Relaxed structures from a DFT study of N on O's site in ZrO2 (P21/c)

They can include metastable forms and reference structures, such as a clean host or a free molecule. Learned potentials proposed many of the starting structures, and made any amorphous part.

A periodic cell (NO95Zr48, charge +2, atomic moments summing to 0.7 μB), relaxed in r2SCAN:
144
Lattice="-4.2916 10.4506 -5.2504 -4.2916 -10.4506 -5.2504 -6.8758 0 10.5295" pbc="T T T"
Zr -7.725 0.187 -9.06
O -9.196 1.307 -7.961
O -8.75 -1.323 -7.764
O -6.937 -4.336 -7.076
N -6.56 1.467 -6.923
Zr -10.39 -0.263 -6.772
O -6.246 2.756 -6.542
Zr -8.104 -2.816 -6.35
Zr -8.391 2.426 -6.327
O -6.415 -1.619 -6.04
O -4.548 -9.18 -5.375
O -4.546 -3.958 -5.365
O -4.51 6.51 -5.385
O -9.773 1.236 -5.34
O -4.482 1.22 -5.311
O -4.254 3.952 -5.202
O -9.216 -1.273 -5.13
O -7.42 1.768 -4.462
O -7.351 -3.472 -4.444
O -7.377 6.992 -4.414
Zr -5.65 -7.607 -4.165
Zr -5.639 8.042 -4.161
Zr -10.788 -2.397 -4.136
Zr -5.627 -2.383 -4.141
Zr -5.625 2.73 -4.099
Zr -8.557 -4.997 -3.739
Zr -3.401 -5.028 -3.729
Zr -8.556 0.204 -3.7
Zr -3.365 0.203 -3.709
Zr -8.544 5.444 -3.717
Zr -3.411 5.441 -3.742
O -6.794 4.336 -3.554
O -6.821 -6.074 -3.457
O -11.969 -0.875 -3.425
O -6.814 -0.866 -3.423
O -4.971 6.573 -2.755
O -10.129 -3.874 -2.73
O -4.948 -3.874 -2.728
O -10.128 1.349 -2.719
O -4.975 1.339 -2.717
O -4.538 -6.572 -2.517
O -9.641 -1.337 -2.493
O -4.483 -1.346 -2.506
O -9.645 3.883 -2.504
O -4.485 3.863 -2.527
O -7.814 -4.339 -1.806
O -12.959 0.865 -1.78
O -7.793 0.869 -1.802
O -2.645 0.853 -1.794
O -7.788 6.069 -1.815
O -2.688 -4.535 -1.7
Zr -6.109 -5.404 -1.526
Zr -11.214 -0.202 -1.505
Zr -6.068 -0.239 -1.502
Zr -6.051 5.005 -1.54
Zr -8.998 -2.817 -1.074
Zr -3.823 -2.846 -1.093
Zr -8.972 2.4 -1.097
Zr -3.821 2.392 -1.087
Zr -8.985 7.603 -1.098
O -2.061 -1.801 -0.865
O -7.225 -6.985 -0.82
O -12.413 -1.704 -0.754
O -7.254 -1.745 -0.796
O -7.224 3.476 -0.843
O -2.09 3.485 -0.817
O -7.246 8.677 -0.822
O -5.404 -3.962 -0.102
O -10.578 -3.936 -0.087
O -10.547 1.274 -0.094
O -5.389 1.256 -0.101
O -10.553 6.487 -0.089
O -5.39 6.489 -0.126
O -10.071 -6.48 0.121
O -4.936 -6.483 0.128
O -10.08 -1.258 0.141
O -4.906 -1.29 0.114
O -10.062 3.951 0.121
O -4.909 3.956 0.106
O -8.249 -8.695 0.843
O -8.233 -3.485 0.84
O -3.065 1.741 0.83
O -8.209 1.75 0.823
O -8.221 6.961 0.82
O -13.391 -3.459 0.86
O -13.391 1.735 0.869
Zr -6.542 -7.612 1.148
Zr -11.661 -2.373 1.142
Zr -6.492 -2.404 1.119
Zr -11.632 2.814 1.119
Zr -6.475 2.828 1.102
Zr -9.427 -4.995 1.543
Zr -9.373 0.228 1.53
Zr -4.263 0.209 1.528
Zr -9.374 5.424 1.518
O -7.695 -6.088 1.828
O -7.656 -0.867 1.825
O -2.503 -0.865 1.79
O -12.798 4.386 1.8
O -7.654 4.358 1.809
O -12.866 -0.81 1.928
O -10.993 -3.871 2.539
O -5.834 -3.887 2.532
O -10.928 1.336 2.534
O -5.825 1.345 2.522
O -10.994 6.539 2.54
O -5.333 -1.351 2.746
O -10.467 3.875 2.739
O -5.338 3.884 2.744
O -10.495 9.08 2.748
O -10.519 -6.568 2.758
O -10.474 -1.357 2.763
O -3.505 0.862 3.448
O -8.667 -4.379 3.483
O -8.645 0.864 3.48
O -8.652 6.104 3.452
Zr -6.923 -5.45 3.75
Zr -12.085 -5.432 3.744
Zr -6.908 -0.222 3.745
Zr -6.911 5.014 3.74
Zr -11.996 5.087 3.656
Zr -11.939 -0.249 3.783
Zr -9.839 -8.049 4.165
Zr -9.821 -2.859 4.188
Zr -9.819 2.392 4.172
Zr -4.689 2.395 4.153
Zr -9.806 7.625 4.171
O -8.097 -6.992 4.449
O -8.093 -1.762 4.453
O -8.123 3.506 4.454
O -6.266 1.272 5.151
O -10.931 -6.495 5.395
O -10.897 -1.299 5.399
O -5.767 -1.271 5.37
O -10.934 9.204 5.372
O -9.096 -3.477 6.143
O -9.095 1.774 6.113
Zr -7.342 -2.394 6.354
Zr -7.351 2.836 6.372
Zr -5.12 0.213 6.791
O -8.506 -0.85 7.057
O -8.561 4.364 7.068
O -6.694 1.34 7.783
Zr -7.781 -0.222 8.979

A periodic cell (NO47Zr24, charge +5), relaxed in r2SCAN:
72
Lattice="6.0144 -5.2253 -5.2696 6.0144 5.2253 -5.2696 3.4302 0 10.5104" pbc="T T T"
O 8.599 0.944 -7.129
Zr 10.224 -0.278 -6.801
Zr 7.341 2.386 -6.386
Zr 7.342 -2.831 -6.3
O 9.048 -1.75 -6.035
O 10.948 1.284 -5.312
O 11.384 -1.302 -5.199
O 6.175 3.916 -5.209
O 6.256 -1.27 -5.133
O 8.046 -3.527 -4.368
O 8.048 1.763 -4.426
Zr 9.747 2.818 -4.169
Zr 9.761 -2.426 -4.14
Zr 12.016 0.086 -3.762
Zr 6.891 0.21 -3.739
O 8.65 -0.824 -3.447
O 5.529 -3.922 -2.677
O 10.466 1.298 -2.74
O 5.304 1.359 -2.745
O 10.991 -1.322 -2.569
O 5.814 3.889 -2.562
O 5.762 -1.306 -2.549
O 12.93 1.043 -2.099
O 2.505 0.87 -1.77
O 7.598 0.745 -1.725
Zr 14.527 -0.208 -1.614
Zr 9.437 -0.081 -1.612
Zr 4.217 -0.141 -1.5
O 8.301 -2.516 -1.396
Zr 6.154 -2.677 -1.141
Zr 6.464 2.403 -1.114
O 8.205 3.529 -0.856
N 8.447 -3.756 -0.792
O 3.062 -1.726 -0.773
O 4.905 1.283 -0.088
O 10.12 1.336 -0.146
O 5.386 -1.261 0.089
O 10.349 -1.226 0.067
O 7.549 -3.679 0.321
O 12.498 1.648 0.701
O 7.261 1.745 0.788
Zr 8.979 2.824 1.061
Zr 9.125 -2.294 1.33
Zr 0.803 0.093 1.381
Zr 6.072 0.272 1.498
Zr 11.236 0.27 1.5
O 7.749 -0.96 1.754
O 12.884 -0.939 1.839
O 7.759 4.324 1.779
O 2.566 -0.832 1.897
O 9.676 -3.863 2.523
O 4.472 1.302 2.536
O 9.652 1.339 2.485
O 4.994 -1.419 2.671
O 10.086 3.882 2.717
O 10.151 -1.298 2.796
O 6.825 0.913 3.388
Zr 3.547 -0.391 3.675
Zr 8.541 -0.164 3.747
Zr 5.707 -2.849 4.126
Zr 5.662 2.431 4.085
O 7.263 3.569 4.439
O 7.363 -1.678 4.466
O 9.168 -3.979 5.118
O 9.167 1.277 5.128
O 3.764 1.382 5.069
O 4.578 -1.213 5.334
O 6.176 1.741 5.999
Zr 8.127 -2.392 6.311
Zr 8.035 2.799 6.343
Zr 5.248 0.122 6.875
O 6.903 -0.926 7.117

A periodic cell (NO47Zr24, charge +4, atomic moments summing to 0.8 μB), relaxed in r2SCAN:
72
Lattice="6.0144 -5.2253 -5.2696 6.0144 5.2253 -5.2696 3.4302 0 10.5104" pbc="T T T"
O 8.626 1 -7.165
Zr 10.238 -0.212 -6.794
Zr 7.328 -2.816 -6.388
Zr 7.351 2.4 -6.385
O 9.004 -1.679 -6.042
O 10.967 1.336 -5.316
O 6.234 -1.279 -5.169
O 11.332 -1.293 -5.182
O 6.235 3.943 -5.197
O 8.11 1.721 -4.488
O 8.092 -3.557 -4.409
Zr 9.747 -2.394 -4.176
Zr 9.794 2.819 -4.164
Zr 6.891 0.241 -3.778
Zr 11.932 0.071 -3.674
O 8.571 -0.905 -3.403
O 5.305 1.348 -2.775
O 5.555 -3.889 -2.712
O 10.439 1.289 -2.723
O 5.751 -1.298 -2.562
O 10.9 -1.348 -2.523
O 5.818 3.897 -2.549
O 12.95 1.082 -2.151
O 2.509 0.937 -1.887
O 7.664 0.974 -1.866
Zr 4.162 -0.187 -1.563
Zr 14.54 -0.203 -1.612
Zr 9.315 -0.2 -1.527
Zr 6.344 2.38 -1.169
Zr 6.314 -2.64 -1.139
N 7.664 -5.014 -0.904
O 8.153 -1.88 -0.813
O 3.008 -1.646 -0.718
O 7.909 4.103 -0.683
O 4.904 1.275 -0.157
O 10.065 1.288 -0.133
O 5.396 -1.265 0.06
O 10.516 -1.257 0.09
O 7.439 -4.283 0.197
O 12.504 1.597 0.644
O 7.323 1.75 0.627
Zr 9.108 -2.379 1.066
Zr 9 2.819 1.162
Zr 0.855 0.123 1.409
Zr 6.174 0.258 1.419
Zr 11.241 0.235 1.493
O 7.778 -0.991 1.751
O 12.903 -0.925 1.879
O 7.645 4.14 1.946
O 2.605 -0.859 1.981
O 9.635 -3.886 2.416
O 4.545 1.322 2.447
O 9.665 1.353 2.482
O 5.072 -1.402 2.648
O 10.121 -1.337 2.709
O 10.094 3.91 2.706
O 6.884 0.945 3.299
Zr 3.738 -0.188 3.61
Zr 8.545 -0.232 3.705
Zr 5.659 -2.889 4.116
Zr 5.71 2.422 4.115
O 7.297 -1.65 4.474
O 7.269 3.653 4.532
O 9.209 -3.963 5.086
O 4.138 1.288 5.069
O 9.211 1.273 5.091
O 4.456 -1.31 5.291
O 6.436 1.679 5.984
Zr 8.107 -2.39 6.3
Zr 8.08 2.846 6.339
Zr 5.213 0.213 6.734
O 6.833 -0.982 7.102

A periodic cell (NO47Zr24, charge +5), relaxed in HSE06:
72
Lattice="6.0144 -5.2253 -5.2696 6.0144 5.2253 -5.2696 3.4302 0 10.5104" pbc="T T T"
O 8.502 0.846 -7.097
Zr 10.146 -0.302 -6.807
Zr 7.334 2.373 -6.383
O 9.036 -1.864 -5.956
O 10.727 1.274 -5.303
O 11.456 -1.22 -5.219
O 6.155 3.889 -5.185
O 6.306 -1.314 -5.143
O 7.97 1.847 -4.347
Zr 10.061 -2.271 -4.174
Zr 9.666 2.882 -4.102
Zr 12.132 0.254 -3.759
Zr 6.941 0.161 -3.744
O 8.807 -0.708 -3.567
O 7.987 -3.271 -3.425
O 5.359 1.291 -2.74
O 10.539 1.394 -2.726
O 5.453 -4.013 -2.595
O 11.077 -1.286 -2.572
O 5.779 3.817 -2.555
O 5.76 -1.383 -2.509
N 8.28 -3.408 -2.213
O 12.931 1.001 -1.968
O 2.464 0.887 -1.753
Zr 9.521 -0.052 -1.67
O 7.655 0.708 -1.742
Zr 14.527 -0.246 -1.574
O 8.323 -2.346 -1.547
Zr 4.177 -0.15 -1.539
Zr 6.529 2.338 -1.129
Zr 6.019 -2.768 -0.966
O 8.216 3.542 -0.861
O 3.033 -1.744 -0.758
O 4.917 1.31 -0.1
O 10.152 1.295 -0.144
O 10.289 -1.299 -0.009
O 5.291 -1.246 0.141
O 7.25 -3.54 0.482
O 12.517 1.628 0.749
O 7.253 1.753 0.771
Zr 8.976 -2.496 1.111
Zr 8.973 2.819 1.081
Zr 0.713 -0.047 1.497
Zr 6.095 0.241 1.518
Zr 11.201 0.21 1.475
O 7.737 -0.976 1.691
O 7.8 4.357 1.804
O 12.86 -0.989 1.866
O 2.553 -0.693 1.906
O 9.62 -3.875 2.488
O 9.647 1.32 2.454
O 4.526 1.404 2.528
O 10.073 -1.352 2.673
O 10.082 3.866 2.745
O 4.932 -1.32 2.761
O 6.83 0.881 3.387
Zr 8.532 -0.191 3.688
Zr 3.531 -0.277 3.794
Zr 10.706 -2.747 4.026
Zr 5.706 -2.815 4.177
Zr 5.635 2.395 4.157
O 7.402 -1.704 4.491
O 7.272 3.544 4.473
O 9.196 1.219 5.103
O 9.429 -3.969 5.202
O 4.037 1.224 5.15
O 4.562 -1.295 5.382
O 6.338 1.69 6.042
Zr 8.123 -2.383 6.349
Zr 8.046 2.72 6.337
Zr 5.19 0.166 6.806
O 6.892 -0.909 7.107

A periodic cell (NO47Zr24, charge +4, net moment 1 μB), relaxed in HSE06:
72
Lattice="6.0144 -5.2253 -5.2696 6.0144 5.2253 -5.2696 3.4302 0 10.5104" pbc="T T T"
O 8.495 0.835 -7.079
Zr 10.152 -0.299 -6.782
Zr 7.339 2.376 -6.382
O 9.024 -1.875 -5.954
O 10.779 1.27 -5.33
O 6.297 -1.303 -5.158
O 11.424 -1.246 -5.202
O 6.174 3.916 -5.171
O 7.996 1.841 -4.37
Zr 9.993 -2.32 -4.128
Zr 9.713 2.862 -4.132
Zr 6.938 0.177 -3.75
Zr 12.108 0.232 -3.767
O 8.791 -0.702 -3.573
O 8.03 -3.289 -3.394
O 5.358 1.318 -2.744
O 10.526 1.361 -2.735
O 5.396 -3.985 -2.64
O 11.048 -1.32 -2.564
O 5.765 -1.366 -2.531
O 5.796 3.857 -2.541
N 8.121 -3.428 -2.083
O 12.908 0.96 -1.944
O 7.651 0.735 -1.756
O 2.468 0.881 -1.764
Zr 9.487 -0.106 -1.657
Zr 14.533 -0.247 -1.58
Zr 4.192 -0.166 -1.543
O 8.332 -2.263 -1.415
Zr 6.515 2.358 -1.12
Zr 6.127 -2.787 -1.033
O 8.203 3.568 -0.856
O 3.038 -1.737 -0.769
O 10.132 1.284 -0.155
O 4.909 1.292 -0.104
O 10.345 -1.291 0.016
O 5.335 -1.265 0.108
O 7.247 -3.562 0.556
O 12.497 1.636 0.751
O 7.258 1.747 0.76
Zr 8.966 -2.498 1.067
Zr 8.976 2.823 1.071
Zr 0.739 0.008 1.512
Zr 6.099 0.232 1.498
Zr 11.197 0.203 1.471
O 7.76 -0.965 1.681
O 7.79 4.335 1.813
O 12.865 -0.985 1.875
O 2.567 -0.718 1.889
O 9.652 1.322 2.45
O 9.616 -3.879 2.464
O 4.567 1.365 2.514
O 10.078 -1.357 2.667
O 4.936 -1.341 2.742
O 10.09 3.867 2.736
O 6.853 0.873 3.383
Zr 8.539 -0.201 3.683
Zr 3.528 -0.263 3.762
Zr 10.708 -2.75 4.012
Zr 5.644 2.379 4.142
Zr 5.69 -2.836 4.163
O 7.398 -1.723 4.468
O 7.29 3.532 4.469
O 4.064 1.219 5.137
O 9.203 1.23 5.101
O 9.428 -3.96 5.184
O 4.559 -1.296 5.367
O 6.357 1.69 6.039
Zr 8.122 -2.387 6.341
Zr 8.056 2.747 6.339
Zr 5.196 0.17 6.794
O 6.896 -0.91 7.094

A periodic cell (NO47Zr24, charge +3), relaxed in HSE06:
72
Lattice="6.0144 -5.2253 -5.2696 6.0144 5.2253 -5.2696 3.4302 0 10.5104" pbc="T T T"
O 8.49 0.831 -7.069
Zr 10.159 -0.292 -6.762
Zr 7.343 2.382 -6.377
O 9.01 -1.871 -5.949
O 10.816 1.262 -5.357
O 6.29 -1.287 -5.171
O 11.398 -1.267 -5.183
O 6.188 3.937 -5.164
O 8.022 1.828 -4.386
Zr 9.753 2.861 -4.155
Zr 9.926 -2.363 -4.091
Zr 12.087 0.222 -3.775
Zr 6.934 0.192 -3.747
O 8.762 -0.726 -3.54
O 8.023 -3.346 -3.414
O 5.358 -3.964 -2.684
O 5.361 1.341 -2.742
O 10.511 1.349 -2.743
O 11.021 -1.337 -2.557
O 5.768 -1.348 -2.545
O 5.806 3.89 -2.527
N 8.103 -3.572 -2.003
O 12.884 0.939 -1.922
O 7.646 0.749 -1.753
O 2.469 0.881 -1.763
Zr 14.535 -0.238 -1.583
Zr 9.466 -0.133 -1.638
Zr 4.208 -0.175 -1.536
O 8.319 -2.289 -1.316
Zr 6.223 -2.814 -1.112
Zr 6.506 2.379 -1.107
O 3.044 -1.732 -0.782
O 8.19 3.589 -0.848
O 10.116 1.29 -0.161
O 4.898 1.289 -0.106
O 10.374 -1.273 0.027
O 5.363 -1.263 0.091
O 7.239 -3.57 0.611
O 12.477 1.658 0.756
O 7.26 1.75 0.759
Zr 8.955 -2.501 1.034
Zr 8.976 2.838 1.064
Zr 0.756 0.06 1.515
Zr 6.1 0.222 1.48
Zr 11.196 0.209 1.473
O 7.779 -0.948 1.676
O 7.779 4.329 1.82
O 12.869 -0.972 1.877
O 2.567 -0.75 1.873
O 9.611 -3.879 2.452
O 4.596 1.348 2.506
O 9.653 1.331 2.451
O 10.085 -1.36 2.665
O 4.94 -1.34 2.728
O 10.093 3.872 2.733
O 6.864 0.874 3.386
Zr 3.502 -0.22 3.733
Zr 8.544 -0.201 3.678
Zr 10.706 -2.751 4.008
Zr 5.653 2.377 4.141
Zr 5.671 -2.831 4.152
O 7.393 -1.729 4.448
O 7.302 3.532 4.471
O 4.096 1.226 5.143
O 9.205 1.244 5.104
O 9.407 -3.95 5.16
O 4.555 -1.287 5.364
O 6.376 1.7 6.046
Zr 8.121 -2.381 6.332
Zr 8.067 2.774 6.346
Zr 5.202 0.178 6.789
O 6.902 -0.901 7.086

A periodic cell (NO47Zr24, charge +2, net moment 1 μB), relaxed in HSE06:
72
Lattice="6.0144 -5.2253 -5.2696 6.0144 5.2253 -5.2696 3.4302 0 10.5104" pbc="T T T"
O 8.521 0.876 -7.1
Zr 10.213 -0.266 -6.803
Zr 7.351 2.385 -6.377
Zr 7.339 -2.825 -6.344
O 9.067 -1.762 -6.061
O 10.83 1.253 -5.366
O 11.401 -1.274 -5.174
O 6.232 3.969 -5.161
O 6.252 -1.268 -5.137
O 8.084 -3.501 -4.424
O 8.054 1.79 -4.399
Zr 9.833 -2.408 -4.161
Zr 9.751 2.882 -4.137
Zr 12.081 0.203 -3.766
Zr 6.915 0.203 -3.733
O 8.679 -0.827 -3.477
O 5.401 -3.914 -2.722
O 10.48 1.34 -2.747
O 5.372 1.36 -2.746
O 5.775 -1.338 -2.513
O 10.998 -1.34 -2.548
O 5.828 3.911 -2.522
O 12.823 0.877 -1.87
O 2.507 0.885 -1.814
N 8.027 -3.765 -1.675
O 7.654 0.753 -1.738
Zr 14.532 -0.232 -1.567
Zr 9.488 -0.117 -1.639
Zr 4.225 -0.165 -1.528
O 8.329 -2.483 -1.303
Zr 6.206 -2.801 -1.083
Zr 6.505 2.412 -1.104
O 3.053 -1.716 -0.771
O 8.213 3.566 -0.828
O 4.931 1.291 -0.123
O 10.103 1.286 -0.149
O 10.337 -1.276 0.04
O 5.359 -1.244 0.118
O 7.181 -3.451 0.769
O 12.421 1.707 0.785
O 7.258 1.771 0.789
Zr 8.978 -2.496 1.142
Zr 8.983 2.841 1.08
Zr 0.84 0.189 1.448
Zr 6.104 0.241 1.501
Zr 11.185 0.207 1.499
O 7.811 -0.9 1.705
O 12.905 -0.906 1.807
O 7.797 4.367 1.792
O 2.579 -0.796 1.913
O 9.63 -3.887 2.512
O 4.546 1.338 2.51
O 9.644 1.333 2.474
O 4.967 -1.357 2.734
O 10.107 -1.367 2.729
O 10.101 3.87 2.734
O 6.838 0.866 3.411
Zr 8.557 -0.211 3.697
Zr 3.524 -0.244 3.759
Zr 5.639 2.382 4.146
Zr 5.67 -2.837 4.161
O 7.379 -1.734 4.435
O 7.329 3.499 4.445
O 9.195 -3.962 5.125
O 9.218 1.264 5.109
O 4.112 1.224 5.19
O 4.567 -1.291 5.372
O 6.39 1.736 6.056
Zr 8.096 -2.384 6.335
Zr 8.097 2.818 6.346
Zr 5.219 0.203 6.796
O 6.92 -0.88 7.081

A periodic cell (NO47Zr24, charge +1), relaxed in HSE06:
72
Lattice="6.0144 -5.2253 -5.2696 6.0144 5.2253 -5.2696 3.4302 0 10.5104" pbc="T T T"
O 8.526 0.853 -7.108
Zr 10.205 -0.249 -6.763
Zr 7.349 2.384 -6.389
O 9.005 -1.82 -5.942
O 10.943 1.278 -5.427
O 6.278 -1.294 -5.171
O 6.207 3.897 -5.166
O 11.38 -1.258 -5.144
O 8.119 1.714 -4.52
Zr 9.827 2.83 -4.205
Zr 9.899 -2.352 -4.073
Zr 6.937 0.235 -3.758
Zr 12.102 0.248 -3.786
O 8.062 -3.478 -3.614
O 8.678 -0.827 -3.442
O 5.31 -3.914 -2.759
O 5.352 1.348 -2.759
O 10.557 1.364 -2.797
O 5.806 -1.318 -2.548
O 10.979 -1.326 -2.522
O 5.797 3.899 -2.496
N 7.942 -3.982 -2.232
O 7.716 0.976 -1.9
O 12.919 0.979 -1.944
O 2.497 0.903 -1.775
Zr 9.396 -0.18 -1.551
Zr 14.552 -0.233 -1.576
Zr 4.227 -0.204 -1.535
Zr 6.465 -2.797 -1.181
Zr 6.495 2.39 -1.11
O 3.049 -1.732 -0.83
O 8.142 -1.584 -0.78
O 8.155 3.627 -0.796
O 10.108 1.299 -0.17
O 4.908 1.294 -0.123
O 5.368 -1.254 0.095
O 10.527 -1.266 0.088
O 7.346 -3.642 0.559
O 7.3 1.688 0.723
O 12.476 1.66 0.726
Zr 8.953 -2.385 1.002
Zr 8.978 2.852 1.064
Zr 0.8 0.093 1.535
Zr 6.092 0.217 1.488
Zr 11.229 0.226 1.477
O 2.594 -0.929 1.794
O 7.732 -0.976 1.853
O 12.884 -0.97 1.887
O 7.748 4.285 1.858
O 9.639 -3.872 2.434
O 9.666 1.344 2.453
O 4.597 1.353 2.48
O 4.95 -1.32 2.732
O 10.091 -1.336 2.686
O 10.097 3.894 2.726
O 6.886 0.931 3.377
Zr 3.413 -0.21 3.658
Zr 8.53 -0.212 3.702
Zr 10.715 -2.762 4.003
Zr 5.654 -2.82 4.127
Zr 5.649 2.385 4.137
O 7.355 -1.696 4.485
O 7.302 3.566 4.491
O 9.391 -3.963 5.117
O 4.095 1.268 5.092
O 9.211 1.251 5.111
O 4.539 -1.283 5.375
O 6.403 1.686 6.029
Zr 8.078 2.8 6.345
Zr 8.121 -2.375 6.351
Zr 5.188 0.205 6.762
O 6.899 -0.901 7.091

A periodic cell (NO47Zr24, net moment 1 μB), relaxed in HSE06:
72
Lattice="6.0144 -5.2253 -5.2696 6.0144 5.2253 -5.2696 3.4302 0 10.5104" pbc="T T T"
O 8.527 0.871 -7.101
Zr 10.252 -0.217 -6.811
Zr 7.343 -2.823 -6.367
Zr 7.349 2.389 -6.376
O 9.07 -1.735 -6.076
O 10.926 1.267 -5.403
O 11.397 -1.262 -5.159
O 6.239 3.938 -5.162
O 6.246 -1.27 -5.145
O 8.101 1.73 -4.473
O 8.105 -3.488 -4.439
Zr 9.834 -2.384 -4.173
Zr 9.826 2.826 -4.177
Zr 6.918 0.224 -3.743
Zr 12.073 0.22 -3.748
O 8.641 -0.875 -3.453
O 5.328 -3.876 -2.759
O 10.498 1.334 -2.766
O 5.352 1.358 -2.759
O 10.963 -1.351 -2.527
O 5.802 -1.325 -2.522
O 5.824 3.9 -2.514
N 7.697 -4.337 -1.809
O 2.511 0.884 -1.82
O 7.674 0.884 -1.834
O 12.826 0.86 -1.837
Zr 14.555 -0.225 -1.556
Zr 4.231 -0.205 -1.535
Zr 9.393 -0.222 -1.547
Zr 6.436 -2.78 -1.096
Zr 6.489 2.4 -1.113
O 8.207 -1.752 -0.84
O 3.063 -1.742 -0.825
O 8.209 3.517 -0.825
O 4.92 1.283 -0.133
O 10.069 1.265 -0.141
O 10.527 -1.272 0.1
O 5.358 -1.238 0.117
O 7.202 -3.454 0.833
O 7.243 1.746 0.79
O 12.397 1.725 0.785
Zr 8.953 -2.401 1.079
Zr 8.971 2.834 1.083
Zr 0.913 0.213 1.503
Zr 6.065 0.228 1.513
Zr 11.204 0.215 1.507
O 2.645 -0.899 1.807
O 7.795 -0.859 1.791
O 12.928 -0.887 1.8
O 7.784 4.349 1.806
O 9.636 -3.881 2.489
O 4.483 1.336 2.504
O 9.639 1.346 2.488
O 4.997 -1.37 2.726
O 10.101 -1.35 2.735
O 10.106 3.881 2.729
O 6.81 0.876 3.423
Zr 3.452 -0.262 3.729
Zr 8.535 -0.221 3.712
Zr 5.637 -2.852 4.147
Zr 5.626 2.39 4.154
O 7.358 -1.743 4.433
O 7.347 3.489 4.437
O 9.213 -3.957 5.116
O 4.077 1.256 5.142
O 9.208 1.261 5.118
O 4.541 -1.287 5.379
O 6.39 1.732 6.055
Zr 8.101 -2.393 6.345
Zr 8.106 2.836 6.341
Zr 5.196 0.223 6.78
O 6.917 -0.875 7.068

A periodic cell (NO47Zr24, charge -1), relaxed in HSE06:
72
Lattice="6.0144 -5.2253 -5.2696 6.0144 5.2253 -5.2696 3.4302 0 10.5104" pbc="T T T"
O 8.527 0.869 -7.093
Zr 10.271 -0.212 -6.81
Zr 7.359 -2.839 -6.379
Zr 7.351 2.396 -6.365
O 9.08 -1.726 -6.088
O 10.928 1.26 -5.388
O 6.25 -1.269 -5.158
O 11.405 -1.271 -5.155
O 6.237 3.944 -5.152
O 8.129 -3.495 -4.511
O 8.11 1.725 -4.47
Zr 9.835 -2.393 -4.183
Zr 9.848 2.828 -4.179
Zr 6.923 0.212 -3.746
Zr 12.082 0.223 -3.75
O 8.643 -0.892 -3.448
O 5.274 -3.88 -2.78
O 5.356 1.334 -2.769
O 10.503 1.339 -2.766
O 5.815 -1.348 -2.535
O 10.967 -1.346 -2.525
O 5.796 3.857 -2.519
N 7.661 -4.347 -1.833
O 2.531 0.879 -1.841
O 7.674 0.873 -1.844
O 12.822 0.87 -1.831
Zr 4.254 -0.228 -1.542
Zr 9.4 -0.225 -1.541
Zr 14.558 -0.217 -1.542
Zr 6.506 -2.871 -1.129
Zr 6.493 2.387 -1.114
O 3.066 -1.745 -0.826
O 8.215 -1.705 -0.793
O 8.229 3.448 -0.822
O 4.922 1.275 -0.142
O 10.07 1.261 -0.137
O 10.549 -1.266 0.104
O 5.357 -1.237 0.117
O 7.219 -3.451 0.848
O 7.239 1.732 0.799
O 12.385 1.741 0.783
Zr 8.964 -2.389 1.083
Zr 8.968 2.83 1.083
Zr 6.054 0.211 1.519
Zr 11.217 0.22 1.509
Zr 0.939 0.247 1.581
O 2.641 -0.906 1.796
O 7.795 -0.864 1.813
O 12.93 -0.885 1.793
O 7.79 4.353 1.806
O 9.646 -3.884 2.49
O 4.511 1.35 2.489
O 9.645 1.347 2.492
O 4.979 -1.359 2.727
O 10.106 -1.348 2.727
O 10.105 3.882 2.739
O 6.82 0.878 3.432
Zr 3.335 -0.198 3.709
Zr 8.539 -0.221 3.713
Zr 5.618 -2.825 4.143
Zr 5.629 2.386 4.15
O 7.353 -1.737 4.429
O 7.351 3.491 4.434
O 9.215 -3.947 5.114
O 4.074 1.277 5.139
O 9.213 1.261 5.121
O 4.524 -1.278 5.388
O 6.392 1.727 6.051
Zr 8.106 -2.398 6.338
Zr 8.113 2.835 6.34
Zr 5.198 0.215 6.771
O 6.921 -0.883 7.062

A periodic cell (NO47Zr24, charge +5), relaxed in DD-RSH-CAM:
72
Lattice="6.0144 -5.2253 -5.2696 6.0144 5.2253 -5.2696 3.4302 0 10.5104" pbc="T T T"
O 8.521 0.866 -7.119
Zr 10.148 -0.3 -6.805
Zr 7.338 2.377 -6.388
O 9.026 -1.849 -5.938
O 10.732 1.288 -5.306
O 11.443 -1.213 -5.212
O 6.136 3.88 -5.176
O 6.299 -1.313 -5.138
O 7.99 1.824 -4.38
Zr 10.064 -2.268 -4.173
Zr 9.669 2.883 -4.112
Zr 12.136 0.257 -3.76
Zr 6.945 0.168 -3.745
O 8.796 -0.732 -3.537
O 7.998 -3.304 -3.4
O 5.37 1.289 -2.75
O 10.55 1.386 -2.728
O 5.472 -4.018 -2.588
O 11.063 -1.277 -2.57
O 5.766 3.817 -2.551
O 5.741 -1.384 -2.5
N 8.294 -3.426 -2.214
O 12.94 1.005 -1.976
O 7.669 0.737 -1.769
O 2.481 0.916 -1.787
Zr 9.526 -0.039 -1.67
Zr 14.525 -0.254 -1.574
O 8.298 -2.395 -1.541
Zr 4.173 -0.145 -1.547
Zr 6.529 2.338 -1.126
Zr 6.016 -2.764 -0.963
O 8.209 3.551 -0.837
O 3.01 -1.708 -0.735
O 4.926 1.313 -0.11
O 10.172 1.299 -0.148
O 10.269 -1.299 -0.011
O 5.285 -1.246 0.137
O 7.248 -3.533 0.489
O 12.533 1.621 0.731
O 7.265 1.738 0.753
Zr 8.972 -2.495 1.115
Zr 8.967 2.821 1.086
Zr 0.702 -0.06 1.496
Zr 6.098 0.247 1.514
Zr 11.203 0.219 1.475
O 7.733 -0.98 1.707
O 7.788 4.348 1.822
O 12.843 -1 1.883
O 2.532 -0.717 1.93
O 9.66 1.322 2.449
O 9.632 -3.869 2.481
O 4.545 1.409 2.515
O 10.062 -1.353 2.682
O 4.923 -1.324 2.76
O 10.073 3.872 2.751
O 6.844 0.895 3.365
Zr 8.529 -0.184 3.69
Zr 3.537 -0.292 3.796
Zr 10.712 -2.746 4.028
Zr 5.633 2.389 4.146
Zr 5.714 -2.815 4.172
O 7.392 -1.687 4.504
O 7.256 3.555 4.489
O 4.044 1.223 5.143
O 9.209 1.224 5.094
O 9.452 -3.974 5.2
O 4.551 -1.3 5.389
O 6.352 1.67 6.011
Zr 8.121 -2.367 6.346
Zr 8.036 2.719 6.341
Zr 5.192 0.167 6.802
O 6.878 -0.924 7.122
